TiNbCo4Ag2 (P-4m2)

The starting structure is that of TiCo3 (Pm-3m), with 1/2 of the Ti replaced by Nb and 1/3 of the Co replaced by Ag in one ordered arrangement.

We optimised the atoms and lattice with plane-wave PBEsol in VASP, keeping the symmetry. We then ran TM (VASP) on the result. For comparison we relaxed it with the machine-learned potential MACE-MPA-0 and LDA (our DFT code).

Computing times, on virtual CPUs of a shared AMD EPYC server
Method | k-points | One run
PBEsol (VASP) | 10×10×5 | not given
LDA (our DFT code) | 10×10×5 | 2.2 min on 2 CPUs
TM (VASP) | 10×10×5 | not given
r2SCAN (Quantum ESPRESSO) | 10×10×5 | not given
MACE-MPA-0 | n/a | under 1 s on 1 CPU
PBEsol+DMFT (w2dynamics) | 12×12×6 | not given
One run is the wall time to compute the 8-atom cell from scratch, at fixed geometry with those k-points, plus any analysis of its bands, orbitals and charges, which differs between methods. DMFT's k-points and times are for primitive cells, which can have fewer atoms, and one run covers its bands and all the iterations of its loop.

TM is Tao and Mo's meta-GGA, which comes from an expansion of the density matrix. The density of states is a broadened average over interpolated bands, and can be 20% or more from the value at the Fermi level itself. The spins were started parallel, and another order may lie lower.

data_TiNbCo4Ag2
_symmetry_space_group_name_H-M 'P-4m2'
_symmetry_Int_Tables_number 115
_cell_length_a 3.641
_cell_length_b 3.641
_cell_length_c 7.787
_cell_angle_alpha 90
_cell_angle_beta 90
_cell_angle_gamma 90
loop_
_atom_site_label
_atom_site_fract_x
_atom_site_fract_y
_atom_site_fract_z
Ti1 0 0 0
Co1 0.5 0.5 0
Co2 0 0.5 0.2529
Co3 0.5 0.5 0.5
Nb1 0 0 0.5
Ag1 0.5 0 0.2438

Property | PBEsol | MACE-MPA-0 | TM | LDA
Formation energy (eV/atom) | 0.062 | 0.152 | n/a | 0.022
Spin moment per atom (μB) | 0.08 | n/a | 0.10 | 0.05
Volume per atom (Å³) | 12.90 | 13.70 | n/a | 12.54
Bulk modulus (GPa) | n/a | 164 | n/a | n/a
Density of states at E_F (states/eV per atom) | 0.63 | n/a | 0.48 | 0.74

It has no band gap in PBEsol, and the states at the Fermi level are mainly Co d. The hybrid HSE06 in our DFT code has no result, as its electronic state failed the program's own checks. Dynamical mean-field theory (PBEsol+DMFT in w2dynamics; U = 7.3 eV and J = 0.88 eV on Co d; U = 3 eV and J = 0.48 eV on Nb d; U = 3.7 eV and J = 0.57 eV on Ti d) describes the paramagnet at 600 K. Such results depend on U and J. The paramagnet is a Fermi liquid. It has a mass enhancement of 1.6 and no large unscreened d moment.

At 0 K, MACE-MPA-0 finds no imaginary vibration in a supercell of 32 atoms. In PBEsol it is unstable against its elements.